Relaxed structures: Ga4Al2As5N

One point defect at a time was put into Ga4Al2As5N: As vacancy (site 2 of 5); Al vacancy (next to 1 N); As-on-Ga antisite (site 1 of 4). The perfect cell has 24 atoms. Its lattice was held, and the atoms relaxed.

A neutral As vacancy (site 2 of 5) in Ga4Al2As5N (Pm), 24-atom cell, relaxed in r2SCAN:
23
Lattice="6.6969 -3.8588 0.0314 -6.6969 -3.8588 -0.0314 -0.0444 -3.8588 -9.43" pbc="T T T"
Ga -6.695 -7.718 -9.418
Ga 0.39 -7.718 -9.053
As -4.365 -7.718 -8.861
As -1.163 -9.624 -8.617
As -1.163 -5.811 -8.617
Ga 1.875 -7.718 -6.678
Ga -4.485 -7.718 -6.423
Ga -1.286 -5.729 -6.159
Ga 5.411 -5.847 -6.128
As -5.652 -5.817 -5.528
As 1.045 -5.76 -5.497
As -2.605 -3.859 -5.454
As -2.367 -7.718 -5.314
Ga -5.301 -5.781 -3.049
Ga 1.396 -5.796 -3.018
Al -2.566 -3.859 -2.956
Al 4.161 -3.859 -2.849
As -0.017 -7.718 -2.365
N 3.373 -5.855 -2.356
N -3.323 -5.722 -2.388
As 0.136 -3.859 -2.157
Al -3.223 -5.808 -0.499
Al 3.474 -5.769 -0.467

A neutral As vacancy (site 2 of 5) in Ga4Al2As5N (Pm), 24-atom cell, relaxed in PBEsol:
23
Lattice="6.6807 -3.8578 0.04 -6.6807 -3.8578 -0.04 -0.0565 -3.8578 -9.4128" pbc="T T T"
Ga -6.687 -7.716 -9.408
Ga 0.408 -7.716 -9.041
As -4.349 -7.716 -8.871
As -1.168 -9.614 -8.605
As -1.168 -5.817 -8.605
Ga 1.853 -7.716 -6.678
Ga -4.465 -7.716 -6.441
Ga 5.39 -5.857 -6.108
Ga -1.291 -5.716 -6.148
As -5.638 -5.824 -5.53
As 1.043 -5.749 -5.49
As -2.63 -3.858 -5.43
As -2.355 -7.716 -5.312
Ga -5.282 -5.782 -3.05
Ga 1.399 -5.791 -3.01
Al -2.571 -3.858 -2.918
Al 4.127 -3.858 -2.841
As -0.021 -7.716 -2.371
N -3.319 -5.751 -2.387
N 3.362 -5.823 -2.347
As 0.121 -3.858 -2.152
Al -3.24 -5.86 -0.485
Al 3.441 -5.713 -0.445

A neutral Al vacancy (next to 1 N) in Ga4Al2As5N (Pm), 24-atom cell, relaxed in r2SCAN (doubtful: the result may have an error that comes from the set-up or the analysis):
23
Lattice="6.6969 -3.8588 0.0314 -6.6969 -3.8588 -0.0314 -0.0444 -3.8588 -9.43" pbc="T T T"
Ga -6.693 -7.708 -9.432
Ga -0.045 -7.705 -9.294
As -4.345 -7.737 -8.854
As 2.308 -7.52 -8.697
As -1.365 -9.669 -8.609
As -1.26 -5.741 -8.613
Ga -4.396 -7.709 -6.452
Ga 2.188 -7.694 -6.322
Ga -1.186 -5.777 -6.168
Ga 5.527 -5.803 -6.175
As -5.579 -5.822 -5.508
As 1.13 -5.726 -5.411
As -2.286 -7.744 -5.314
As -2.353 -3.844 -5.3
Ga -5.32 -5.805 -3.055
Al -2.371 -4.553 -3.004
Ga 1.422 -5.711 -2.939
Al 3.998 -3.82 -2.845
N -3.434 -5.972 -2.65
As -0.022 -7.692 -2.379
As -0.101 -3.878 -2.269
N 3.177 -5.372 -2.202
Al 3.321 -5.644 -0.39

A neutral Al vacancy (next to 1 N) in Ga4Al2As5N (Pm), 24-atom cell, relaxed in PBEsol (doubtful: the result may have an error that comes from the set-up or the analysis):
23
Lattice="6.6807 -3.8578 0.04 -6.6807 -3.8578 -0.04 -0.0565 -3.8578 -9.4128" pbc="T T T"
Ga -6.641 -7.688 -9.375
Ga 0.005 -7.704 -9.242
As -4.245 -7.968 -8.912
As 2.393 -7.313 -8.757
As -1.396 -9.657 -8.636
As -1.274 -5.739 -8.575
Ga -4.394 -7.728 -6.502
Ga 2.178 -7.657 -6.382
Ga 5.512 -5.795 -6.182
Ga -1.217 -5.769 -6.131
As -5.547 -5.811 -5.56
As 1.113 -5.721 -5.383
As -2.303 -7.758 -5.281
As -2.375 -3.818 -5.274
Ga -5.327 -5.806 -3.084
Ga 1.391 -5.724 -2.919
Al -2.424 -4.499 -2.946
Al 3.965 -3.829 -2.791
N -3.453 -5.971 -2.636
As -0.052 -7.706 -2.355
As -0.114 -3.866 -2.25
N 3.148 -5.412 -2.169
Al 3.256 -5.67 -0.339

A neutral As-on-Ga antisite (site 1 of 4) in Ga4Al2As5N (Pm), 24-atom cell, relaxed in r2SCAN:
24
Lattice="6.6969 -3.8588 0.0314 -6.6969 -3.8588 -0.0314 -0.0444 -3.8588 -9.43" pbc="T T T"
As 0.043 -7.718 -9.293
As -4.426 -7.718 -8.865
As 2.507 -7.718 -8.782
As -1.301 -9.718 -8.643
As -1.301 -5.717 -8.643
Ga -4.442 -7.718 -6.449
Ga 2.268 -7.718 -6.333
Ga -1.179 -5.797 -6.16
Ga 5.518 -5.78 -6.129
As -5.558 -5.807 -5.523
As 1.139 -5.77 -5.492
As -2.338 -7.718 -5.323
As -2.289 -3.859 -5.283
Ga -5.319 -5.772 -3.048
Ga 1.378 -5.804 -3.017
Al -2.622 -3.859 -2.851
Al 4.086 -3.859 -2.844
As -0.059 -7.718 -2.432
N -3.372 -5.766 -2.392
N 3.325 -5.81 -2.361
As -0.035 -3.859 -2.322
Al 3.36 -5.827 -0.479
Al -3.337 -5.749 -0.511
Ga 0.029 -7.718 -0.048

A neutral As-on-Ga antisite (site 1 of 4) in Ga4Al2As5N (Pm), 24-atom cell, relaxed in PBEsol:
24
Lattice="6.6807 -3.8578 0.04 -6.6807 -3.8578 -0.04 -0.0565 -3.8578 -9.4128" pbc="T T T"
As 0.039 -7.716 -9.27
As -4.428 -7.716 -8.862
As 2.502 -7.716 -8.758
As -1.311 -9.715 -8.623
As -1.311 -5.717 -8.623
Ga -4.433 -7.716 -6.45
Ga 2.261 -7.716 -6.311
Ga -1.181 -5.799 -6.146
Ga 5.499 -5.774 -6.106
As -5.546 -5.809 -5.517
As 1.135 -5.765 -5.476
As -2.341 -7.716 -5.306
As -2.281 -3.858 -5.27
Ga -5.31 -5.776 -3.045
Ga 1.371 -5.798 -3.005
Al -2.635 -3.858 -2.84
Al 4.047 -3.858 -2.821
As -0.07 -7.716 -2.445
N -3.366 -5.773 -2.407
N 3.314 -5.801 -2.367
As -0.047 -3.858 -2.32
Al 3.355 -5.829 -0.484
Al -3.326 -5.744 -0.524
Ga 0.025 -7.716 -0.058
